Relaxed structures: Co

Films of Co with (001) faces were cut to different thicknesses. Each has the bulk's composition, and bare surfaces. The in-plane lattice was held at the bulk's, and all atoms relaxed.

The (001) surface of Co (Fd-3m), 4.3 Å film, spin-polarized, relaxed in PBE (Quantum ESPRESSO):
8
Lattice="4.6035 0 0 0 4.6035 0 0 0 16.2512" pbc="T T F"
Co 1.102 0 6.51
Co 3.501 0 6.51
Co 0 2.302 7.564
Co 2.302 1.151 8.126
Co 2.302 3.453 8.126
Co 0 0 8.687
Co 1.102 2.302 9.741
Co 3.501 2.302 9.741

The (001) surface of Co (Fd-3m), 6.0 Å film, spin-polarized, relaxed in PBE (Quantum ESPRESSO):
11
Lattice="4.6035 0 0 0 4.6035 0 0 0 17.8768" pbc="T T F"
Co 1.094 0 6.519
Co 3.51 0 6.519
Co 0 2.302 7.621
Co 2.302 1.17 8.057
Co 2.302 3.433 8.057
Co 0 0 8.938
Co 1.17 2.302 9.82
Co 3.433 2.302 9.82
Co 2.302 0 10.255
Co 0 1.094 11.358
Co 0 3.51 11.358

The (001) surface of Co (Fd-3m), 7.6 Å film, spin-polarized, relaxed in PBE (Quantum ESPRESSO):
14
Lattice="4.6035 0 0 0 4.6035 0 0 0 19.5025" pbc="T T F"
Co 1.092 0 6.518
Co 3.512 0 6.518
Co 0 2.302 7.548
Co 2.302 1.153 8.07
Co 2.302 3.45 8.07
Co 0 0 9
Co 1.151 2.302 9.751
Co 3.453 2.302 9.751
Co 2.302 0 10.503
Co 0 1.153 11.432
Co 0 3.45 11.432
Co 2.302 2.302 11.954
Co 1.21 0 12.984
Co 3.393 0 12.984
